Relaxed structures: ScZn3InO6

In ScZn3InO6, every Sc atom was replaced by Y or Lu. Each began in the structure of ScZn3InO6, and the atoms and the lattice relaxed within its symmetry.

ScZn3InO6 (R3m), relaxed in rev-vdW-DF2 (VASP):
{"group": "R3m", "cell": {"a": 3.376, "c": 42.357}, "sites": [["In", "3a", 0, 0, 0.9997], ["O", "3a", 0, 0, 0.0848], ["O", "3a", 0, 0, 0.1961], ["O", "3a", 0, 0, 0.3078], ["O", "3a", 0, 0, 0.6913], ["O", "3a", 0, 0, 0.8125], ["O", "3a", 0, 0, 0.9134], ["Sc", "3a", 0, 0, 0.8632], ["Zn", "3a", 0, 0, 0.1317], ["Zn", "3a", 0, 0, 0.2615], ["Zn", "3a", 0, 0, 0.738]]}

YZn3InO6 (R3m), unstable to distortion according to a learned potential, relaxed in PBEsol (our DFT code):
{"group": "R3m", "cell": {"a": 3.462, "c": 41.932}, "sites": [["In", "3a", 0, 0, 0.9977], ["O", "3a", 0, 0, 0.0829], ["O", "3a", 0, 0, 0.1922], ["O", "3a", 0, 0, 0.3083], ["O", "3a", 0, 0, 0.6893], ["O", "3a", 0, 0, 0.809], ["O", "3a", 0, 0, 0.9176], ["Y", "3a", 0, 0, 0.1366], ["Zn", "3a", 0, 0, 0.2611], ["Zn", "3a", 0, 0, 0.7348], ["Zn", "3a", 0, 0, 0.8705]]}

LuZn3InO6 (R3m), relaxed in PBEsol (our DFT code):
{"group": "R3m", "cell": {"a": 3.43, "c": 41.908}, "sites": [["In", "3a", 0, 0, 0.9989], ["Lu", "3a", 0, 0, 0.1367], ["O", "3a", 0, 0, 0.084], ["O", "3a", 0, 0, 0.1906], ["O", "3a", 0, 0, 0.3086], ["O", "3a", 0, 0, 0.6904], ["O", "3a", 0, 0, 0.8061], ["O", "3a", 0, 0, 0.9169], ["Zn", "3a", 0, 0, 0.2616], ["Zn", "3a", 0, 0, 0.7363], ["Zn", "3a", 0, 0, 0.8699]]}

LuZn3InO6 (R3m), relaxed in rev-vdW-DF2 (VASP):
{"group": "R3m", "cell": {"a": 3.459, "c": 42.384}, "sites": [["In", "3a", 0, 0, 0.0009], ["Lu", "3a", 0, 0, 0.8633], ["O", "3a", 0, 0, 0.0832], ["O", "3a", 0, 0, 0.1945], ["O", "3a", 0, 0, 0.3096], ["O", "3a", 0, 0, 0.6913], ["O", "3a", 0, 0, 0.8097], ["O", "3a", 0, 0, 0.9159], ["Zn", "3a", 0, 0, 0.13], ["Zn", "3a", 0, 0, 0.2636], ["Zn", "3a", 0, 0, 0.7381]]}

YZn3InO6 (R3m), held on the lattice of ScZn3InO6, relaxed in r2SCAN (our DFT code):
{"group": "R3m", "cell": {"a": 3.357, "c": 41.91}, "sites": [["In", "3a", 0, 0, 0.0032], ["O", "3a", 0, 0, 0.0824], ["O", "3a", 0, 0, 0.1876], ["O", "3a", 0, 0, 0.3106], ["O", "3a", 0, 0, 0.6925], ["O", "3a", 0, 0, 0.8077], ["O", "3a", 0, 0, 0.9171], ["Y", "3a", 0, 0, 0.864], ["Zn", "3a", 0, 0, 0.1294], ["Zn", "3a", 0, 0, 0.2659], ["Zn", "3a", 0, 0, 0.7396]]}

YZn3InO6 (R3m), held on the lattice of ScZn3InO6, relaxed in PBEsol (our DFT code):
{"group": "R3m", "cell": {"a": 3.35, "c": 41.894}, "sites": [["In", "3a", 0, 0, 0.003], ["O", "3a", 0, 0, 0.0825], ["O", "3a", 0, 0, 0.1875], ["O", "3a", 0, 0, 0.3105], ["O", "3a", 0, 0, 0.6925], ["O", "3a", 0, 0, 0.808], ["O", "3a", 0, 0, 0.917], ["Y", "3a", 0, 0, 0.8642], ["Zn", "3a", 0, 0, 0.1296], ["Zn", "3a", 0, 0, 0.2657], ["Zn", "3a", 0, 0, 0.7396]]}
